Crystal record: Hf3ZrO8 (P21)

This crystal was built from HfO2 (Pbca) by replacing 25% of the Hf by Zr in an ordered pattern.

Method
VASP relaxed the cell in PBEsol, with PBE PAW potentials (O, Zr_sv, Hf_pv), a 520 eV cutoff, Gaussian smearing of 0.02 eV. That geometry also served for the hybrid PBE0@PBE (GPAW). A copy was also relaxed with the machine-learned potential SevenNet-l3i5.

Computing times, on virtual CPUs of a shared server
Method | k-points | One run
PBEsol (VASP) | 4×4×2 | not given
PBE0@PBE (GPAW) | 2×2×1 | 2.8 min on 6 CPUs
SevenNet-l3i5 | n/a | 1.8 s on 1 CPU
One run is the wall time to compute the 24-atom cell from scratch, at fixed geometry with those k-points, plus any analysis of its bands, orbitals and charges, which differs between methods.

Properties
Band gap (eV): PBEsol gives 3.77, PBE0@PBE gives 6.48
Formation energy (eV/atom): PBEsol gives −3.649, SevenNet-l3i5 gives −3.494
Volume per atom (Å³): PBEsol gives 11.39, SevenNet-l3i5 gives 11.83
Bulk modulus (GPa): SevenNet-l3i5 gives 214

In PBEsol the gap is direct; the valence edge is mainly O p; the conduction edge is mainly Hf d and Zr d.

Stability
At 0 K, SevenNet-l3i5 finds no imaginary vibration at the zone centre.

Structure
data_Hf3ZrO8
_symmetry_space_group_name_H-M 'P21'
_symmetry_Int_Tables_number 4
_cell_length_a 5.15
_cell_length_b 10.094
_cell_length_c 5.261
_cell_angle_alpha 90
_cell_angle_beta 90.01
_cell_angle_gamma 90
loop_
_atom_site_label
_atom_site_fract_x
_atom_site_fract_y
_atom_site_fract_z
O1 0.0792 0.5322 0.3308
O2 0.0844 0.033 0.167
O3 0.4996 0.225 0.0884
O4 0.4957 0.2239 0.5907
O5 0.0026 0.2767 0.0874
O6 0.0019 0.7768 0.4096
O7 0.579 0.4672 0.1659
O8 0.4199 0.466 0.6649
Zr1 0.7923 0.1381 0.3423
Hf1 0.2086 0.1384 0.8431
Hf2 0.2914 0.3615 0.343
Hf3 0.2929 0.861 0.1561